Relaxed structures: NiSb2

Films of NiSb2 with (010) faces were cut to different thicknesses. Each has the bulk's composition, and bare surfaces. The in-plane lattice was held at the bulk's, and all atoms relaxed.

NiSb2 (Pnnm), relaxed in r2SCAN+rVV10:
{"group": "Pnnm", "cell": {"a": 5.188, "b": 6.289, "c": 3.837}, "sites": [["Ni", "2a", 0, 0, 0], ["Sb", "4g", 0.2187, 0.3593, 0]]}

The (010) surface of NiSb2 (Pnnm), 6.3 Å film, relaxed in r2SCAN:
6
Lattice="3.855 0 0 0 5.2123 0 0 0 17.9218" pbc="T T F"
Sb 0 3.945 6.608
Ni 1.928 2.699 7.575
Sb 0 1.174 8.07
Sb 1.928 3.781 9.852
Ni 0 0.093 10.346
Sb 1.928 1.339 11.314

The (010) surface of NiSb2 (Pnnm), 6.3 Å film, relaxed in r2SCAN+rVV10:
6
Lattice="3.8359 0 0 0 5.1913 0 0 0 17.9218" pbc="T T F"
Sb 0 3.936 6.588
Ni 1.918 2.688 7.569
Sb 0 1.163 8.082
Sb 1.918 3.758 9.84
Ni 0 0.092 10.353
Sb 1.918 1.34 11.334

The (010) surface of NiSb2 (Pnnm), 9.4 Å film, relaxed in r2SCAN:
9
Lattice="3.855 0 0 0 5.2123 0 0 0 21.0586" pbc="T T F"
Sb 0 3.666 6.507
Ni 1.928 2.479 7.597
Sb 0 0.9 8.099
Sb 1.928 3.769 9.685
Ni 0 0 10.529
Sb 1.928 1.443 11.374
Sb 0 4.313 12.96
Ni 1.928 2.734 13.462
Sb 0 1.546 14.551

The (010) surface of NiSb2 (Pnnm), 9.4 Å film, relaxed in r2SCAN+rVV10:
9
Lattice="3.8359 0 0 0 5.1913 0 0 0 21.0586" pbc="T T F"
Sb 0 3.667 6.505
Ni 1.918 2.473 7.596
Sb 0 0.901 8.111
Sb 1.918 3.752 9.682
Ni 0 0 10.529
Sb 1.918 1.44 11.377
Sb 0 4.29 12.948
Ni 1.918 2.719 13.463
Sb 0 1.524 14.554

The (010) surface of NiSb2 (Pnnm), 12.5 Å film, relaxed in r2SCAN:
12
Lattice="3.855 0 0 0 5.2123 0 0 0 24.1954" pbc="T T F"
Sb 0 3.804 6.456
Ni 1.928 2.604 7.538
Sb 0 1.037 8.073
Sb 1.928 3.891 9.64
Ni 0 0.111 10.537
Sb 1.928 1.584 11.396
Sb 0 4.19 12.8
Ni 1.928 2.717 13.659
Sb 0 1.285 14.555
Sb 1.928 3.643 16.123
Ni 0 5.211 16.657
Sb 1.928 1.197 17.739

The (010) surface of NiSb2 (Pnnm), 12.5 Å film, relaxed in PBEsol:
12
Lattice="3.8253 0 0 0 5.1599 0 0 0 24.1954" pbc="T T F"
Sb 0 3.778 6.474
Ni 1.913 2.575 7.55
Sb 0 1.03 8.116
Sb 1.913 3.853 9.638
Ni 0 0.109 10.544
Sb 1.913 1.556 11.413
Sb 0 4.136 12.782
Ni 1.913 2.689 13.651
Sb 0 1.273 14.557
Sb 1.913 3.61 16.08
Ni 0 5.155 16.645
Sb 1.913 1.198 17.721

The (010) surface of NiSb2 (Pnnm), 12.5 Å film, relaxed in r2SCAN+rVV10:
12
Lattice="3.8359 0 0 0 5.1913 0 0 0 24.1954" pbc="T T F"
Sb 0 3.802 6.456
Ni 1.918 2.595 7.545
Sb 0 1.033 8.089
Sb 1.918 3.868 9.644
Ni 0 0.107 10.54
Sb 1.918 1.572 11.401
Sb 0 4.168 12.794
Ni 1.918 2.703 13.655
Sb 0 1.273 14.551
Sb 1.918 3.629 16.106
Ni 0 0 16.65
Sb 1.918 1.207 17.739

The (010) surface of NiSb2 (Pnnm), 15.7 Å film, relaxed in r2SCAN:
15
Lattice="3.855 0 0 0 5.2123 0 0 0 27.3322" pbc="T T F"
Sb 0 3.662 6.474
Ni 1.928 2.463 7.541
Sb 0 0.899 8.078
Sb 1.928 3.753 9.638
Ni 0 5.187 10.539
Sb 1.928 1.452 11.394
Sb 0 4.067 12.796
Ni 1.928 2.606 13.666
Sb 0 1.145 14.536
Sb 1.928 3.761 15.938
Ni 0 0.025 16.794
Sb 1.928 1.459 17.694
Sb 0 4.314 19.255
Ni 1.928 2.749 19.791
Sb 0 1.551 20.858

The (010) surface of NiSb2 (Pnnm), 15.7 Å film, relaxed in r2SCAN+rVV10:
15
Lattice="3.8359 0 0 0 5.1913 0 0 0 27.3322" pbc="T T F"
Sb 0 3.665 6.482
Ni 1.918 2.459 7.553
Sb 0 0.901 8.1
Sb 1.918 3.737 9.646
Ni 0 5.168 10.547
Sb 1.918 1.447 11.403
Sb 0 4.052 12.796
Ni 1.918 2.596 13.666
Sb 0 1.14 14.537
Sb 1.918 3.745 15.929
Ni 0 0.023 16.785
Sb 1.918 1.454 17.686
Sb 0 4.291 19.232
Ni 1.918 2.732 19.78
Sb 0 1.526 20.851
